Relaxed structures: Si2GeSn

Biaxial strain was applied to Si2GeSn in the (10-10) plane. Positive strain is tensile. The atoms and the rest of the lattice relaxed, so that the only stress is the imposed one.

Si2GeSn (R3m), -3% biaxial strain in the (10-10) plane, relaxed in PBE (GPAW):
{"group": "Cm", "cell": {"a": 7.255, "b": 3.989, "c": 7.034, "beta": 110.79}, "sites": [["Ge", "2a", 0.3711, 0.5, 0.6049], ["Si", "2a", 0.2464, 0.5, 0.2437], ["Si", "2a", 0.383, 0, 0.1459], ["Sn", "2a", 0.2494, 0, 0.7555]]}

Si2GeSn (R3m), -1.5% biaxial strain in the (10-10) plane, relaxed in PBE (GPAW):
{"group": "Cm", "cell": {"a": 7.186, "b": 4.05, "c": 7.107, "beta": 110.02}, "sites": [["Ge", "2a", 0.3696, 0.5, 0.6044], ["Si", "2a", 0.2477, 0.5, 0.2454], ["Si", "2a", 0.3819, 0, 0.1444], ["Sn", "2a", 0.2508, 0, 0.7559]]}

Si2GeSn (R3m), +1.5% biaxial strain in the (10-10) plane, relaxed in PBE (GPAW):
{"group": "Cm", "cell": {"a": 7.058, "b": 4.174, "c": 7.261, "beta": 108.63}, "sites": [["Ge", "2a", 0.1338, 0, 0.3968], ["Si", "2a", 0.1196, 0.5, 0.8575], ["Si", "2a", 0.25, 0, 0.7523], ["Sn", "2a", 0.2466, 0.5, 0.2433]]}

Si2GeSn (R3m), +3% biaxial strain in the (10-10) plane, relaxed in PBE (GPAW):
{"group": "Cm", "cell": {"a": 6.997, "b": 4.235, "c": 7.341, "beta": 107.98}, "sites": [["Ge", "2a", 0.1356, 0, 0.3977], ["Si", "2a", 0.1202, 0.5, 0.8579], ["Si", "2a", 0.249, 0, 0.7516], ["Sn", "2a", 0.2452, 0.5, 0.2428]]}

Si2GeSn (R3m), +3% biaxial strain in the (10-10) plane, other dimensions held, relaxed in PBE (GPAW):
{"group": "Cm", "cell": {"a": 7.122, "b": 4.235, "c": 7.375, "beta": 108.78}, "sites": [["Ge", "2a", 0.1342, 0, 0.3966], ["Si", "2a", 0.1199, 0.5, 0.8579], ["Si", "2a", 0.2497, 0, 0.7515], ["Sn", "2a", 0.2462, 0.5, 0.244]]}
